Computed properties of Hf2CrN (R-3m)

Hf2CrN was built from Zr2InN (R-3m) by replacing In by Cr, then replacing Zr by Hf.

Structure relaxed by r2SCAN in our DFT code. Relaxed separately: the hybrid HSE06 (our DFT code) and PBEsol (our DFT code).

Computing times, on virtual CPUs of a shared AMD EPYC server
Method | k-points | One run
r2SCAN (our DFT code) | 13×13×13 | 2.4 min on 1 CPU
PBEsol (our DFT code) | 13×13×13 | 69 s on 1 CPU
r2SCAN (our DFT code, second run) | 13×13×13 | 82 s on 1 CPU
r2SCAN-L (VASP) | 13×13×13 | not given
HSE03 (our DFT code) | 11×11×11 | 42 s on 16 CPUs
HSE06 (our DFT code) | 11×11×11 | 47 s on 16 CPUs
PBEsol+DMFT (w2dynamics) | 14×14×14 | not given
One run is the wall time to compute the 4-atom cell from scratch, at fixed geometry with those k-points, plus any analysis of its bands, orbitals and charges, which differs between methods. DMFT's k-points and times are for primitive cells, which can have fewer atoms, and one run covers its bands and all the iterations of its loop.

r2SCAN tends to overstate a metal's moments. HSE06 tends to make a metal's bands too wide and its moments too large, so a GGA is often nearer to measurement. Bulk Hf2CrN was computed with parallel spins. At its relaxed geometry under PBEsol, the lower of two antiparallel starts ends within 15 meV per magnetic atom, so the true order is left open. That test may not hold for r2SCAN, which finds much larger moments.

The crystal is trigonal (R-3m). Its primitive cell in POSCAR format:
Hf2CrN
1.0
-1.5851 2.7454 0
1.5851 2.7454 0
1.5851 -0.9151 -7.3785
N Hf Cr
1 2 1
Direct
0 0.5 0.5
0.5499 0.2251 0.3248
0.4501 0.7749 0.6752
0 0 0

Property | r2SCAN | HSE06 | PBEsol
Formation energy (eV/atom) | −0.732 | −0.733 | −0.663
Spin moment per atom (μB) | 0.99 | 1.08 | 0.35
Volume per atom (Å³) | 16.05 | 16.40 | 14.49
Bulk modulus (GPa) | n/a | n/a | 163

It has no band gap in r2SCAN, and the states at the Fermi level are mainly Hf d and Cr d. It has none in HSE03 or HSE06 either. In VASP, PBEsol gives a formation energy of −0.717 eV/atom (while in our DFT code it gives −0.663 eV/atom). The machine-learned potential PET-OMat-S disagrees on the bulk modulus, giving 120 GPa. Dynamical mean-field theory (PBEsol+DMFT in w2dynamics; U = 5.7 eV and J = 0.7 eV on Cr d; a static U of 6 eV on N p) describes the paramagnet at 600 K. Such results depend on U and J, and some true Mott insulators stay metals. The paramagnet is a bad metal, in which d electrons of Cr scatter too strongly to form quasiparticles, so it has no mass enhancement. It has unscreened d moments of up to 4.3 μB.

At 0 K, r2SCAN finds no imaginary vibration at the zone centre, though the machine-learned potential PET-OMat-S finds it unstable, with imaginary vibration in a supercell of 64 atoms (down to 43i cm⁻¹).